Computed properties of InAlGaAs3 (C2221)

InAlGaAs3 was built from InGa2As3 (I-4m2; itself made from GaAs by substitution) by replacing 50% of the Ga by Al in an ordered pattern.

Method
We optimised the atoms and lattice with plane-wave PBEsol, keeping the symmetry. We then ran the hybrid HSE03 on the result. For comparison we relaxed it with the machine-learned potential PET-MAD-S 1.6.

Computing times, on virtual CPUs of a shared Intel Xeon (Granite Rapids) server
Method | k-points | One run
PBEsol | 4×4×4 | 2 min on 1 CPU
r2SCAN | 4×4×4 | 74 s on 1 CPU
HSE03 | 3×3×3 | 2.7 min on 4 CPUs
PET-MAD-S 1.6 | n/a | under 1 s on 1 CPU
One run is the wall time to compute the 12-atom cell from scratch, at fixed geometry with those k-points, plus any analysis of its bands, orbitals and charges, which differs between methods.

Structure
{"space_group": "C2221 (No. 20)", "abc_angstrom": [5.796, 17.461, 5.798], "angles": [90, 90, 90], "sites": [["Al", "4b", 0, 0.0797, 0.75], ["Ga", "4b", 0, 0.5793, 0.25], ["As", "8c", 0.2499, 0.1579, 0.4992], ["As", "4a", 0.25, 0, 0], ["In", "4b", 0, 0.2503, 0.25]]}

Al has 4 As at 2.47 to 2.48 Å; In has 4 As at 2.61 Å; Ga has 4 As at 2.46 to 2.47 Å.

Properties
Property | Method and value
Band gap (eV) | PBEsol gives 0.52, HSE03 gives 1.26
Formation energy (eV/atom) | PBEsol gives −0.300, PET-MAD-S 1.6 gives −0.463
Volume per atom (Å³) | PBEsol gives 24.45, PET-MAD-S 1.6 gives 24.62
Bulk modulus (GPa) | PBEsol gives 65, PET-MAD-S 1.6 gives 63
Harmonic-mean electron mass (m_e) | PBEsol gives 0.039
Harmonic-mean hole mass (m_e) | PBEsol gives 0.09

In PBEsol the gap is direct in this ordered cell; the valence edge is mainly As p; the conduction edge is mainly As s and Ga s. The tight-binding model GFN1-xTB has no result, as it failed a test of convergence.

Stability
At 0 K, PBEsol finds no imaginary vibration at the zone centre.